Relaxed structures: Sn2SSe2Te

In Sn2SSe2Te, one Sn atom in 12 (next to 1 S, 3 Se and 2 Te) was replaced by In or Sb. All runs used one cell of 36 atoms, in which the atoms and the lattice relaxed.

Sn2SSe2Te (Imm2), relaxed in r2SCAN:
{"group": "Imm2", "cell": {"a": 7.701, "b": 8.024, "c": 10.942}, "sites": [["S", "4d", 0, 0.2239, 0.8643], ["Se", "4c", 0.248, 0, 0.6229], ["Se", "4d", 0, 0.2613, 0.3757], ["Sn", "4c", 0.2445, 0, 0.8718], ["Sn", "4d", 0, 0.2413, 0.6268], ["Te", "4c", 0.2317, 0, 0.1384]]}

Sn2SSe2Te (Imm2), relaxed in PBEsol:
{"group": "Imm2", "cell": {"a": 7.415, "b": 8.004, "c": 10.914}, "sites": [["S", "4d", 0, 0.2276, 0.1345], ["Se", "4c", 0.2396, 0.5, 0.878], ["Se", "4d", 0, 0.2562, 0.6267], ["Sn", "4c", 0.2451, 0, 0.128], ["Sn", "4d", 0, 0.2356, 0.374], ["Te", "4c", 0.2156, 0, 0.8588]]}

Sn2SSe2Te (Imm2), relaxed in HSE06:
{"group": "Imm2", "cell": {"a": 7.707, "b": 7.999, "c": 10.911}, "sites": [["S", "4d", 0, 0.2227, 0.1364], ["Se", "4c", 0.2457, 0, 0.3762], ["Se", "4d", 0, 0.2627, 0.6233], ["Sn", "4c", 0.2443, 0, 0.1282], ["Sn", "4d", 0, 0.2425, 0.373], ["Te", "4c", 0.2341, 0, 0.8628]]}

In substituting for Sn (next to 1 S, 3 Se and 2 Te) in Sn2SSe2Te (Imm2), 1 in 12, relaxed in r2SCAN:
36
Lattice="0 -8.1204 -0.0146 0 0.02 11.0331 -11.2995 4.0502 -5.5093" pbc="T T T"
Se -9.463 0.036 -4.134
Te -9.573 -4.087 -4.021
S -7.533 -1.791 -1.477
S -7.533 1.827 -1.486
Se -3.756 -6.189 -1.35
Se -3.761 -1.93 -1.356
Sn -9.359 -0.002 -1.427
Sn -5.707 -0.002 -1.427
Se -9.406 -4.073 1.344
Se -5.66 -4.073 1.344
Sn -3.751 -5.983 1.388
Se -1.851 -4.053 1.357
Sn -3.766 -2.138 1.393
Te -9.267 0.007 1.528
Te -5.799 0.007 1.528
Te -1.673 0.005 1.523
S -3.761 -5.864 3.989
S -11.295 -2.253 3.997
S -3.771 -2.253 3.997
Sn -9.433 -4.065 4.097
Sn -5.633 -4.065 4.097
Sn -1.923 -4.052 4.101
Se -7.533 -2.153 4.112
Se -7.533 2.106 4.149
Se -0.006 -5.98 4.153
Se -0.01 -2.119 4.173
Sn -0.001 -6.188 6.902
In -7.533 -1.87 6.892
Sn -0.015 -1.913 6.912
Se -1.916 0.017 6.881
Se -5.603 0.056 6.899
Sn -7.533 1.915 6.923
Te -5.493 -4.067 7.012
Te -2.094 -4.045 7.032
S -0.005 -1.794 9.513
Sn -1.844 0.018 9.624

In substituting for Sn (next to 1 S, 3 Se and 2 Te) in Sn2SSe2Te (Imm2), 1 in 12, relaxed in PBEsol:
36
Lattice="0 -8.0611 -0.0116 0 0.0159 10.9295 -11.0638 4.0226 -5.4589" pbc="T T T"
Se -9.321 0.042 -4.116
Te -9.437 -4.041 -3.947
S -7.376 -1.811 -1.471
S -7.376 1.837 -1.454
Se -3.68 -6.107 -1.363
Se -3.682 -1.953 -1.376
Sn -9.171 -0.002 -1.415
Sn -5.58 -0.002 -1.415
Se -9.152 -4.045 1.322
Se -5.6 -4.045 1.322
Se -1.759 -4.027 1.332
Sn -3.674 -5.928 1.374
Sn -11.063 -2.141 1.373
Sn -3.689 -2.141 1.373
Te -9.003 0 1.542
Te -5.749 0 1.542
Te -1.563 0.002 1.539
S -3.682 -5.853 3.976
S -11.059 -2.211 3.98
S -3.693 -2.211 3.98
Se -0.006 -5.975 4.083
Sn -9.24 -4.039 4.06
Sn -5.512 -4.039 4.06
Sn -1.88 -4.024 4.065
Se -7.376 -2.101 4.068
Se -0.008 -2.068 4.108
Se -7.376 2.056 4.085
Sn -0.014 -1.889 6.844
In -7.376 -1.827 6.816
Se -1.929 0.011 6.802
Se -5.431 0.058 6.814
Sn -7.376 1.891 6.853
Te -5.315 -4.025 6.983
Te -2.125 -4.02 6.998
S -0.006 -1.815 9.447
Sn -1.808 0.015 9.535

In substituting for Sn (next to 1 S, 3 Se and 2 Te) in Sn2SSe2Te (Imm2), 1 in 12, relaxed in HSE06:
36
Lattice="0 -8.0994 -0.0187 0 0.0256 11.0121 -11.2844 4.0369 -5.4967" pbc="T T T"
Se -9.438 0.038 -4.115
Te -9.549 -4.088 -4.029
S -7.523 -1.774 -1.473
S -7.523 1.816 -1.488
Sn -9.344 0.001 -1.422
Sn -5.702 0.001 -1.422
Se -3.75 -6.184 -1.343
Se -3.755 -1.913 -1.34
Se -9.409 -4.061 1.347
Se -5.636 -4.061 1.347
Sn -3.744 -5.972 1.383
Se -1.862 -4.037 1.361
Sn -3.761 -2.126 1.391
Te -9.272 0.007 1.516
Te -5.773 0.007 1.516
Te -1.685 0.005 1.509
S -3.755 -5.837 3.97
S -11.279 -2.255 3.977
S -3.767 -2.255 3.977
Sn -9.418 -4.055 4.086
Sn -5.628 -4.055 4.086
Sn -1.922 -4.038 4.091
Se -7.523 -2.158 4.101
Se -7.523 2.109 4.148
Se -0.006 -5.95 4.156
Se -0.011 -2.121 4.172
Sn -0.001 -6.163 6.888
In -7.523 -1.871 6.882
Sn -0.018 -1.909 6.899
Se -1.9 0.025 6.877
Se -5.608 0.063 6.897
Sn -7.523 1.917 6.912
Te -5.496 -4.062 6.983
Te -2.077 -4.032 7.006
S -0.006 -1.774 9.485
Sn -1.84 0.024 9.606

Sb substituting for Sn (next to 1 S, 3 Se and 2 Te) in Sn2SSe2Te (Imm2), 1 in 12, relaxed in r2SCAN:
36
Lattice="0 -8.0145 -0.0051 0 0.007 10.9971 -11.4967 4.0037 -5.496" pbc="T T T"
Se -9.599 0.033 -4.129
Te -9.794 -4.058 -3.991
S -7.664 -1.797 -1.46
S -7.664 1.802 -1.486
Se -3.833 -6.093 -1.362
Se -11.494 -1.915 -1.36
Se -3.835 -1.915 -1.36
Sn -9.54 0.009 -1.396
Sn -5.789 0.009 -1.396
Sn -3.83 -5.931 1.391
Se -9.582 -4.01 1.351
Se -5.747 -4.01 1.351
Se -1.912 -4.003 1.356
Sn -3.832 -2.084 1.39
Te -9.427 -0.002 1.52
Te -5.902 -0.002 1.52
Te -1.761 0.001 1.511
S -3.835 -5.805 3.994
S -3.833 -2.207 3.992
S -11.494 2.21 3.999
Sn -9.617 -4.004 4.079
Sn -5.712 -4.004 4.079
Sn -1.96 -4.005 4.084
Se -7.664 -2.09 4.07
Se 0.001 -2.082 4.139
Se -7.664 2.09 4.141
Sn 0 -6.088 6.886
Sb -7.664 -1.937 6.903
Sn -0.003 -1.92 6.892
Se -5.73 0.04 6.869
Se -1.921 0.008 6.857
Sn -7.664 1.949 6.901
Te -5.535 -4.051 7.006
Te -2.072 -4.003 7.007
S 0.001 -6.21 9.488
Sn -1.872 0.006 9.585

Sb substituting for Sn (next to 1 S, 3 Se and 2 Te) in Sn2SSe2Te (Imm2), 1 in 12, relaxed in PBEsol:
36
Lattice="0 -8.0139 -0.002 0 0.0027 10.9524 -11.1053 4.0056 -5.4752" pbc="T T T"
Se -9.342 0.007 -4.119
Te -9.614 -4.068 -3.95
S -7.404 1.827 -1.459
Se -3.703 -6.061 -1.383
Se -11.101 -1.945 -1.383
Se -3.706 -1.945 -1.383
S -7.404 -1.816 -1.428
Sn -9.215 0.008 -1.383
Sn -5.592 0.008 -1.383
Se -11.104 1.952 -1.381
Se -9.176 -4.016 1.336
Se -5.631 -4.015 1.336
Se -1.767 -4 1.333
Sn -3.7 -5.885 1.376
Sn -11.099 -2.127 1.375
Sn -3.708 -2.127 1.375
Te -1.596 0.015 1.539
Te -8.988 0.003 1.554
Te -5.819 0.003 1.554
S -3.706 -5.826 3.987
S -3.699 -2.181 3.989
Se -7.404 -2.052 4.034
S -11.101 2.187 3.989
Sn -9.286 -3.999 4.074
Sn -5.522 -3.999 4.074
Sn -1.889 -4.006 4.065
Se -7.404 2.061 4.086
Se -5.465 0.009 6.833
Se -1.935 0.008 6.81
Sb -7.404 -1.904 6.876
Sn -0.002 -1.876 6.853
Sn -7.404 1.903 6.862
Te -5.193 -4.065 7.002
Te -2.105 -3.991 7.014
S -0.003 -6.186 9.464
Sn -1.813 0.002 9.542

Sb substituting for Sn (next to 1 S, 3 Se and 2 Te) in Sn2SSe2Te (Imm2), 1 in 12, relaxed in HSE06:
36
Lattice="0 -7.9742 -0.0035 0 0.0049 10.9457 -11.5383 3.9847 -5.4711" pbc="T T T"
Se -9.606 0.025 -4.109
Te -9.793 -4.029 -3.974
S -7.692 -1.784 -1.468
S -7.692 1.78 -1.492
Se -3.85 -6.073 -1.353
Sn -9.577 0.006 -1.388
Sn -5.807 0.006 -1.388
Se -11.536 -1.897 -1.347
Se -3.848 -1.897 -1.347
Se -11.535 1.901 -1.349
Sn -3.846 -5.918 1.388
Se -9.638 -3.986 1.353
Se -5.746 -3.986 1.353
Se -1.943 -3.984 1.359
Sn -3.844 -2.057 1.387
Te -9.482 -0.006 1.502
Te -5.902 -0.006 1.502
Te -1.787 -0.001 1.492
S -3.851 -5.767 3.977
S -3.847 -2.202 3.972
S -11.533 2.208 3.98
Sn -9.657 -3.981 4.058
Sn -5.727 -3.981 4.058
Sn -1.968 -3.986 4.065
Se -7.692 -2.084 4.067
Se -7.692 2.094 4.134
Se -5.779 0.03 6.837
Se -1.903 0.005 6.833
Sn -0.002 -6.042 6.858
Sb -7.692 -1.941 6.872
Sn 0 -1.929 6.863
Sn -7.692 1.949 6.868
Te -5.591 -4.025 6.972
Te -2.059 -3.985 6.963
S 0 -6.186 9.443
Sn -1.878 0.004 9.54
